U2CoPtGe (Pmc21)

This crystal was derived from U2Co2Sn (P4/mbm) by replacing 50% of the Co by Pt in an ordered pattern, then replacing Sn by Ge.

We optimised the atoms and lattice with plane-wave PBEsol in our DFT code, keeping the symmetry. For comparison we relaxed it with the machine-learned potential PET-OMat-S.

Computing times, on virtual CPUs of a shared AMD EPYC server
Method | k-points | One run
PBEsol (our DFT code) | 4×4×9 | 92 s on 8 CPUs
r2SCAN (VASP) | 4×4×9 | not given
PET-OMat-S | n/a | under 1 s on 1 CPU
One run is the wall time to compute the 10-atom cell from scratch, at fixed geometry with those k-points, plus any analysis of its bands, orbitals and charges, which differs between methods.

In compounds of U, Np and Pu the orbital moment opposes the spin and is usually the larger, so a spin moment doesn't compare with a measured moment. Several 5f metals to which DFT gives moments, such as δ-Pu and UAl2, really have no magnetic order. Spin-orbit coupling is left out of the properties listed below, though it is strong in a 5f shell. PBEsol: Without a Hubbard U, the 5f levels lie too near the Fermi level, and PBEsol's volumes for magnetic 5f compounds are typically 4 to 5% below the measured ones. Bulk U2CoPtGe was computed with parallel spins. At its relaxed geometry under PBEsol, the lower of two antiparallel starts ends within 15 meV per magnetic atom, so the true order is left open.

Orthorhombic, Pmc21 (No. 26), with a = 3.341 Å, b = 6.914 Å, c = 7.569 Å
Pt 2a (0, 0.137, 0.123)
Co 2a (0, 0.566, 0.431)
Ge 2a (0, 0.218, 0.462)
U 2b (1/2, 0.131, 0.796), 2b (1/2, 0.509, 0.189)

At 0 K, PET-OMat-S finds a vibration that is very soft or unstable.

Method | Formation energy (eV/atom) | Spin moment per atom (μB) | Volume per atom (Å³) | Bulk modulus (GPa)
PBEsol | −0.341 | 0.19 | 17.49 | n/a
PET-OMat-S | −0.428 | n/a | 18.23 | 143

It has no band gap in PBEsol, and the states at the Fermi level are mainly U f. r2SCAN in the program VASP disagrees on the spin moment per atom, giving 0.56 μB. LDA in our DFT code disagrees on the spin moment per atom, giving 0.00 μB. The hybrid HSE06 in our DFT code has no result, as its electronic state failed the program's own checks.